HfZrW2Re2 (Imm2)

This crystal was derived from HfZrW2Mo2 (Imm2; itself made from ZrMo2 by substitution) by replacing Mo by Re.

PBEsol: plane-wave DFT (VASP), gave the structure
SevenNet-0: machine-learned potential, relaxed for itself

Computing times, on virtual CPUs of a shared server
Method | k-points | One run
PBEsol (VASP) | 9×9×9 | 3.5 min on 2 CPUs
revTPSS (VASP) | 9×9×9 | 6.2 min on 4 CPUs
SevenNet-0 | n/a | under 1 s on 1 CPU
One run is the wall time to compute the 6-atom cell from scratch, at fixed geometry with those k-points, plus any analysis of its bands, orbitals and charges, which differs between methods.

The density of states is a broadened average over interpolated bands, and can be 20% or more from the value at the Fermi level itself.

The crystal is orthorhombic (Imm2). Its primitive cell in POSCAR format:
HfZrW2Re2
1.0
-2.6565 -2.6553 3.7221
2.6565 2.6553 3.7221
-2.6565 2.6553 -3.7221
Zr Re Hf W
1 2 1 2
Direct
0.498 0.498 0
0.1249 0.3749 0.25
0.1249 0.875 0.75
0.7521 0.2521 0.5
0.1251 0.875 0.25
0.625 0.875 0.75

Formation energy (eV/atom): PBEsol gives −0.270, SevenNet-0 gives −0.319
Volume per atom (Å³): PBEsol gives 17.50, SevenNet-0 gives 18.09
Bulk modulus (GPa): SevenNet-0 gives 223
Density of states at E_F (states/eV per atom): PBEsol gives 0.64

It has no band gap in PBEsol, and the states at the Fermi level are mainly Re d and W d.

At 0 K, SevenNet-0 finds no imaginary vibration in a supercell of 48 atoms.